Relaxed structures: In3Ga5P8

One point defect at a time was put into In3Ga5P8: P vacancy (site 4 of 6); In vacancy (site 2 of 2). The perfect cell has 32 atoms. Its lattice was held, and the atoms relaxed.

In3Ga5P8 (Pmm2), relaxed in PBEsol (Quantum ESPRESSO):
{"group": "Pmm2", "cell": {"a": 3.951, "b": 7.908, "c": 11.245}, "sites": [["Ga", "1a", 0, 0, 0.2391], ["Ga", "1a", 0, 0, 0.7595], ["Ga", "1b", 0, 0.5, 0.7597], ["Ga", "2h", 0.5, 0.2461, 0.9954], ["In", "1b", 0, 0.5, 0.2408], ["In", "2h", 0.5, 0.2437, 0.5046], ["P", "1c", 0.5, 0, 0.3584], ["P", "1c", 0.5, 0, 0.8756], ["P", "1d", 0.5, 0.5, 0.3758], ["P", "1d", 0.5, 0.5, 0.8796], ["P", "2g", 0, 0.239, 0.1127], ["P", "2g", 0, 0.2482, 0.643]]}

In3Ga5P8 (Pmm2), relaxed in r2SCAN (VASP):
{"group": "Pmm2", "cell": {"a": 3.963, "b": 7.936, "c": 11.291}, "sites": [["Ga", "1c", 0.5, 0, 0.2388], ["Ga", "1c", 0.5, 0, 0.7596], ["Ga", "1d", 0.5, 0.5, 0.76], ["Ga", "2g", 0, 0.2458, 0.9953], ["In", "1d", 0.5, 0.5, 0.2407], ["In", "2g", 0, 0.2439, 0.5046], ["P", "1a", 0, 0, 0.3582], ["P", "1a", 0, 0, 0.8756], ["P", "1b", 0, 0.5, 0.3757], ["P", "1b", 0, 0.5, 0.8798], ["P", "2h", 0.5, 0.2388, 0.1126], ["P", "2h", 0.5, 0.2482, 0.6433]]}

A neutral P vacancy (site 4 of 6) in In3Ga5P8 (Pmm2), 32-atom cell, relaxed in PBEsol (Quantum ESPRESSO):
31
Lattice="7.9012 0 0 0 -7.908 0 -3.9506 0 -11.245" pbc="T T T"
Ga -0.071 -5.946 -11.232
Ga -0.071 -1.965 -11.232
Ga 3.768 -6.08 -10.976
Ga 3.768 -1.833 -10.977
P 0.021 -3.956 -9.9
P 3.915 -3.956 -9.876
P 0.159 -0.002 -9.918
Ga 2.444 -0.001 -9.04
Ga -1.967 -3.956 -8.614
Ga 1.997 -3.956 -8.49
Ga -1.498 -0.001 -8.305
P 2.037 -6.065 -7.382
P 2.037 -1.846 -7.383
P -1.986 -5.922 -7.224
P -1.985 -1.989 -7.224
In 0.095 -6.015 -5.736
In 3.886 -5.983 -5.672
In 0.095 -1.896 -5.736
In 3.886 -1.928 -5.673
P 0.021 -3.955 -4.295
P 3.865 -3.955 -4.193
P -0.028 -0.002 -4.044
P 3.892 -0.002 -4.014
In 5.929 -3.956 -2.762
Ga 5.879 -0.001 -2.699
In 1.876 -3.956 -2.599
Ga 1.916 -0.001 -2.644
P 5.877 -6.014 -1.28
P 5.877 -1.897 -1.281
P 1.818 -6.061 -1.157
P 1.818 -1.85 -1.158

A neutral P vacancy (site 4 of 6) in In3Ga5P8 (Pmm2), 32-atom cell, relaxed in r2SCAN (VASP):
31
Lattice="7.9266 0 0 0 -7.936 0 -3.9633 0 -11.2915" pbc="T T T"
Ga -0.068 -5.965 -11.277
Ga -0.07 -1.973 -11.277
Ga 3.786 -6.079 -11.037
Ga 3.783 -1.86 -11.037
P 0.138 -0.001 -9.963
P 0.016 -3.969 -9.941
P 3.928 -3.97 -9.911
Ga 2.415 -0.004 -9.055
Ga -1.974 -3.97 -8.647
Ga 2.002 -3.97 -8.53
Ga -1.507 -0.001 -8.344
P 2.042 -6.073 -7.401
P 2.041 -1.868 -7.4
P -1.984 -5.95 -7.259
P -1.984 -1.989 -7.26
In 0.094 -6.03 -5.75
In 0.094 -1.909 -5.75
In 3.908 -6.006 -5.699
In 3.908 -1.933 -5.699
P 0.015 -3.969 -4.303
P 3.885 -3.969 -4.221
P -0.027 -0.001 -4.056
P 3.907 -0.001 -4.03
In 5.941 -3.97 -2.769
Ga 1.924 -0.001 -2.652
Ga 5.898 -0.002 -2.706
In 1.891 -3.969 -2.621
P 5.894 -6.036 -1.286
P 5.892 -1.903 -1.286
P 1.835 -6.079 -1.171
P 1.834 -1.859 -1.17

A neutral In vacancy (site 2 of 2) in In3Ga5P8 (Pmm2), 32-atom cell, relaxed in PBEsol (Quantum ESPRESSO):
{"group": "Amm2", "cell": {"a": 7.908, "b": 7.901, "c": 22.49}, "sites": [["Ga", "2a", 0, 0, 0.1259], ["Ga", "2a", 0, 0, 0.3732], ["Ga", "2a", 0, 0, 0.6298], ["Ga", "2a", 0, 0, 0.8698], ["Ga", "2b", 0.5, 0, 0.3697], ["Ga", "2b", 0.5, 0, 0.8687], ["Ga", "8f", 0.2472, 0.2446, 0.2489], ["In", "2b", 0.5, 0, 0.6247], ["In", "8f", 0.2602, 0.2458, 0.0016], ["P", "4c", 0.2406, 0, 0.6924], ["P", "4c", 0.2417, 0, 0.1877], ["P", "4c", 0.2501, 0, 0.9284], ["P", "4c", 0.2543, 0, 0.4314], ["P", "4d", 0, 0.2469, 0.3115], ["P", "4d", 0, 0.2478, 0.5684], ["P", "4e", 0.5, 0.2043, 0.0748], ["P", "4e", 0.5, 0.2484, 0.3085]]}
